Relaxed structures from a DFT study of In on Al's site in Y3Al5O12 (Ia-3d)

They can include metastable forms and reference structures, such as a clean host or a free molecule. Learned potentials proposed many of the starting structures, and made any amorphous part.

A periodic cell (Al19InO48Y12, charge +2), relaxed in DD-RSH-CAM:
80
Lattice="6.0052 6.0052 -6.0052 6.0052 6.0052 6.0052 6.0052 -6.0052 -6.0052" pbc="T T T"
O 11.5 -0.412 -10.312
Al 10.388 -0.243 -8.851
O 13.158 2.317 -8.715
O 9.438 1.165 -8.463
Al 12.003 2.964 -7.529
O 8.475 3.371 -7.244
O 7.774 -0.299 -6.58
O 11.404 1.784 -6.387
O 12.595 4.19 -6.386
O 6.681 -3.909 -6.287
Al 8.975 -1.469 -6.013
Y 9.046 1.525 -6.023
Al 9.092 4.502 -6.023
Y 14.842 4.504 -6.031
O 6.523 1.926 -5.673
O 10.212 -0.358 -5.443
O 7.933 5.669 -5.381
O 13.781 6.391 -5.396
O 5.3 4.408 -5.12
O 8.44 -2.574 -4.757
O 14.388 2.623 -4.795
O 9.626 3.358 -4.797
Y 6.122 -2.666 -4.495
Y 11.99 2.981 -4.499
Al 6.031 2.918 -4.35
O 12.358 0.608 -4.264
O 6.365 -0.463 -4.217
O 11.633 5.426 -4.229
O 8.657 1.21 -3.609
O 9.368 7.23 -3.566
O 15.227 4.712 -3.531
O 13.258 8.42 -3.39
O 4.784 2.377 -3.273
O 7.258 3.559 -3.312
Y 10.466 -0.085 -3.134
Al 3.082 -3.018 -3.041
Y 4.49 0.046 -2.952
Al 7.514 0.042 -2.977
Al 9.042 2.982 -2.982
Al 14.928 2.966 -2.973
Y 7.568 5.926 -2.964
Al 10.516 6.02 -3.017
Y 13.484 6.014 -3.036
Al 9.013 8.999 -2.998
O 4.834 -2.367 -2.656
O 13.164 3.622 -2.655
O 10.802 2.405 -2.595
O 8.58 -1.247 -2.438
O 2.562 1.179 -2.405
O 9.395 4.801 -2.42
O 6.397 0.615 -1.764
O 5.671 5.402 -1.76
O 11.647 6.659 -1.823
Y 12.066 8.948 -1.612
Al 11.966 3.145 -1.506
Y 6.05 2.988 -1.443
O 8.421 2.665 -1.184
O 3.56 3.383 -1.195
O 9.633 8.709 -1.177
O 10.088 0.313 -0.712
O 4.254 -0.337 -0.615
O 7.822 6.375 -0.617
O 11.378 4.35 -0.381
In 12.116 0.179 -0.274
Al 6.003 0.003 0.001
Al 8.996 1.506 -0.006
Y 9.042 4.521 0.014
Al 6.022 6.019 -0.013
Al 11.971 6.109 -0.024
Al 9.012 7.529 -0.004
Y 3.111 1.554 0.079
O 5.417 1.804 0.379
O 6.612 4.229 0.383
O 10.223 6.429 0.596
O 9.713 2.583 1.195
Al 6.026 3.016 1.493
O 8.71 4.782 2.336
O 4.786 3.557 2.614
Al 7.533 5.968 2.855
O 6.384 5.224 3.975

A periodic cell (Al19InO48Y12), relaxed in DD-RSH-CAM:
80
Lattice="6.0052 6.0052 -6.0052 6.0052 6.0052 6.0052 6.0052 -6.0052 -6.0052" pbc="T T T"
O 11.646 0.702 -10.059
Al 10.498 0.012 -8.936
O 13.236 2.433 -8.635
O 9.341 1.212 -8.379
Al 12.01 2.998 -7.512
O 8.435 3.387 -7.204
O 7.79 -0.384 -6.597
O 6.707 -4.051 -6.373
O 11.422 1.783 -6.391
O 12.599 4.203 -6.367
Al 9.005 -1.505 -6.009
Al 6.007 0 -6.007
Y 8.991 1.501 -6.014
Al 9.083 4.492 -5.995
Y 14.959 4.489 -6.038
O 6.624 1.759 -5.646
O 10.21 -0.361 -5.42
O 13.77 6.367 -5.389
O 7.959 5.64 -5.306
O 8.44 -2.628 -4.783
O 14.427 2.641 -4.797
O 9.639 3.335 -4.795
Y 6.036 -2.946 -4.489
Al 5.995 2.929 -4.493
Y 12.003 2.984 -4.508
O 6.368 -0.586 -4.206
O 12.373 0.617 -4.249
O 11.628 5.417 -4.224
O 8.648 1.21 -3.592
O 15.399 4.808 -3.579
O 9.383 7.229 -3.574
O 7.204 3.577 -3.388
O 13.222 8.42 -3.366
O 4.795 2.372 -3.337
Y 10.494 -0.03 -3.059
Al 3.004 -3.002 -3.004
Y 4.508 0.007 -2.986
Al 7.512 0.003 -3
Al 3.004 3.003 -3.004
Al 9.009 3.003 -3.004
Al 10.506 6.003 -3.009
Y 13.513 5.998 -3.023
Y 7.523 6.036 -2.95
O 13.223 3.633 -2.673
O 4.796 -2.415 -2.642
O 10.814 2.429 -2.621
O 8.635 -1.223 -2.434
O 2.62 1.198 -2.431
O 9.371 4.796 -2.416
O 6.391 0.59 -1.785
O 5.645 5.387 -1.76
O 11.651 6.592 -1.804
Y 6.014 3.021 -1.503
Al 12.024 3.077 -1.516
Y 11.982 8.954 -1.518
O 8.379 2.671 -1.214
O 3.591 3.364 -1.212
O 9.579 8.633 -1.226
O 10.059 0.367 -0.702
O 4.248 -0.361 -0.619
O 7.809 6.365 -0.589
O 11.395 4.247 -0.363
In 0.001 0 -0.001
Al 6.007 0 -0.002
Y 3.06 1.516 0.029
Al 8.935 1.515 -0.014
Y 9.029 4.504 0.007
Al 6.007 6.005 -0.002
Al 9.014 7.511 0
O 5.419 1.802 0.359
O 6.596 4.222 0.382
O 11.311 10.057 0.365
O 10.228 6.39 0.588
O 9.583 2.619 1.196
Al 6.009 3.007 1.504
O 8.677 4.794 2.372
O 4.783 3.572 2.626
Al 7.52 5.993 2.927
Al 3.004 3.003 3.001
O 6.372 5.305 4.051

A periodic cell (Al19InO48Y12, charge +1, net moment 1 μB), relaxed in DD-RSH-CAM:
80
Lattice="6.0052 6.0052 -6.0052 6.0052 6.0052 6.0052 6.0052 -6.0052 -6.0052" pbc="T T T"
O 11.627 0.709 -10.049
Al 10.481 0.038 -8.914
O 13.223 2.431 -8.633
O 9.316 1.268 -8.345
Al 11.994 2.99 -7.508
O 8.424 3.558 -7.232
O 7.79 -0.395 -6.599
O 6.696 -4.063 -6.38
O 11.413 1.771 -6.377
O 12.587 4.2 -6.368
Al 8.996 -1.523 -6.013
Al 6.009 -0.01 -6.004
Y 14.944 4.489 -6.037
In 6.003 5.99 -5.993
Y 9.007 1.412 -5.944
Al 9.146 4.585 -5.878
O 6.658 1.766 -5.668
O 10.195 -0.377 -5.406
O 13.776 6.369 -5.392
O 7.962 5.664 -5.262
O 8.42 -2.633 -4.786
O 14.421 2.647 -4.792
O 9.624 3.303 -4.839
Y 6.044 -2.953 -4.497
Al 6.002 2.921 -4.498
Y 12.027 2.97 -4.504
O 6.37 -0.586 -4.207
O 12.367 0.594 -4.225
O 11.614 5.409 -4.228
O 8.664 1.189 -3.598
O 15.386 4.832 -3.558
O 9.383 7.238 -3.567
O 7.212 3.565 -3.396
O 4.795 2.376 -3.341
O 13.223 8.444 -3.343
Al 8.987 -3.002 -3.011
Y 10.51 -0.051 -3.034
Y 4.516 0.024 -2.995
Al 7.513 -0.008 -2.997
Al 3.004 3.004 -3.001
Al 8.999 2.994 -2.996
Al 10.497 6.002 -3.013
Y 13.499 5.994 -3.021
Y 7.508 6.059 -2.932
O 13.224 3.627 -2.668
O 4.769 -2.434 -2.639
O 10.806 2.435 -2.635
O 8.631 -1.233 -2.431
O 2.626 1.187 -2.434
O 9.359 4.792 -2.435
O 6.396 0.592 -1.788
O 11.639 6.581 -1.803
O 5.632 5.401 -1.75
Y 6.014 3.023 -1.505
Al 12.016 3.07 -1.521
Y 11.846 8.892 -1.522
O 8.382 2.666 -1.228
O 3.592 3.359 -1.212
O 9.563 8.625 -1.226
O 10.065 0.351 -0.731
O 4.263 -0.33 -0.604
O 7.809 6.366 -0.578
O 11.393 4.245 -0.366
Al 6.018 0.015 -0.001
Y 3.06 1.539 0.026
Al 8.938 1.501 -0.048
Y 9.04 4.512 -0.027
Al 6.013 5.994 0.006
Al 9.008 7.509 0.015
O 5.43 1.813 0.365
O 6.6 4.226 0.379
O 11.295 10.036 0.359
O 10.24 6.401 0.584
O 9.594 2.602 1.158
Al 6.014 3.02 1.506
O 8.696 4.782 2.343
O 4.768 3.582 2.617
Al 9.029 2.989 2.864
Al 7.538 5.973 2.926
O 6.46 5.213 4.083
